Computed properties of HfPbSi2N4O2 (P1)

HfPbSi2N4O2 was modelled from GeSiN2O (Cm; itself made from Si2N2O by substitution) by replacing 50% of the Ge by Hf in an ordered pattern, then replacing Ge by Pb.

Method
The geometry is from PBE (VASP, 520 eV cutoff). Single-point runs followed with G0W0@PBEsol (VASP).

Computing times, on virtual CPUs of a shared server
Method | k-points | One run
PBE (VASP) | 5×5×5 | not given
HSE06@PBE (GPAW) | 3×3×3 | 2.5 min on 4 CPUs
G0W0@PBEsol (VASP) | 2×2×2 | not given
One run is the wall time to compute the 10-atom cell from scratch, at fixed geometry with those k-points, plus any analysis of its bands, orbitals and charges, which differs between methods.

The G0W0@PBEsol gap is rough, as its k-mesh is coarse. Spin-orbit coupling is left out of the properties listed below, though the crystal holds Pb.

Properties
Property | Method and value
Band gap (eV) | PBE gives 1.48, G0W0@PBEsol gives 2.47
Formation energy (eV/atom) | PBE gives −1.070
Volume per atom (Å³) | PBE gives 14.83

In PBE the gap is direct; the valence edge is mainly N p. TASK in the program GPAW has no result, as it didn't converge within the allowed steps.

Stability
At 0 K, the machine-learned potential SevenNet-l3i5+D3(BJ) finds no imaginary vibration in a supercell of 80 atoms.

Structure
data_HfPbSi2N4O2
_symmetry_space_group_name_H-M 'P1'
_symmetry_Int_Tables_number 1
_cell_length_a 5.431
_cell_length_b 5.598
_cell_length_c 5.647
_cell_angle_alpha 60.49
_cell_angle_beta 85.81
_cell_angle_gamma 82.82
loop_
_atom_site_label
_atom_site_fract_x
_atom_site_fract_y
_atom_site_fract_z
N1 0.6284 0.7007 0.4965
N2 0.0804 0.3463 0.6312
N3 0.0852 0.953 0.3434
N4 0.6309 0.2017 0.503
O1 0.2572 0.6334 0.0164
O2 0.6845 0.1834 0.0037
Si1 0.7661 0.3539 0.6737
Si2 0.7681 0.0168 0.332
Hf1 0.3031 0.6266 0.3538
Pb1 0.2815 0.9842 0.6464